Tetragonal HfSc3Ge4Sb4 from first principles

This crystal was derived from HfGeSb (P4/nmm) by replacing 75% of the Hf by Sc in an ordered pattern.

Method
The geometry is from r2SCAN (VASP, 500 eV cutoff) under symmetry constraints. Single-point runs followed with TM (VASP). Values from PBEsol (VASP) and the machine-learned potential PET-OMAD-S follow a separate relaxation.

Computing times, on virtual CPUs of a shared Intel Xeon server
Method | k-points | One run
r2SCAN (VASP) | 6×6×6 | 2.7 min on 6 CPUs
PBEsol (VASP) | 6×6×6 | 3.6 min on 2 CPUs
TM (VASP) | 6×6×6 | 3.3 min on 4 CPUs
PET-OMAD-S | n/a | under 1 s on 1 CPU
One run is the wall time to compute the 12-atom cell from scratch, at fixed geometry with those k-points, plus any analysis of its bands, orbitals and charges, which differs between methods.

In a related crystal, the density of states within 0.4 eV of E_F still moved on a denser k-mesh. TM is Tao and Mo's meta-GGA, which comes from an expansion of the density matrix. The density of states is a broadened average over interpolated bands, and can be 20% or more from the value at the Fermi level itself.

Structure
The crystal is tetragonal (I4mm). Its primitive cell in fractional coordinates:
a, b, c = 5.375, 5.375, 9.621 Å; α, β, γ = 106.22°, 106.22°, 90°
Ge 0.0029 0.9939 0.9968
Ge 0.4939 0.5029 0.9968
Ge 0.0029 0.5029 0.9968
Ge 0.4939 0.9939 0.9968
Sb 0.0554 0.0554 0.6108
Sb 0.5554 0.5554 0.6108
Sb 0.4568 0.9568 0.4135
Sb 0.9417 0.4417 0.3834
Sc 0.8725 0.8725 0.245
Sc 0.3725 0.3725 0.245
Sc 0.6288 0.1288 0.7576
Hf 0.1234 0.6234 0.7468

Properties
Property | Method and value
Formation energy (eV/atom) | r2SCAN gives −0.539, PBEsol gives −0.575, PET-OMAD-S gives −0.589
Volume per atom (Å³) | r2SCAN gives 21.28, PBEsol gives 20.65, PET-OMAD-S gives 20.63
Bulk modulus (GPa) | PET-OMAD-S gives 84
Density of states within 0.4 eV of E_F (states/eV per atom) | r2SCAN gives 0.49, PBEsol gives 0.55, TM gives 0.53

It has no band gap in r2SCAN.

Stability
At 0 K, PET-OMAD-S finds no imaginary vibration in a supercell of 48 atoms. Its r2SCAN energy of mixing from HfGeSb and ScGeSb in the P4/nmm structure is −3 meV/atom.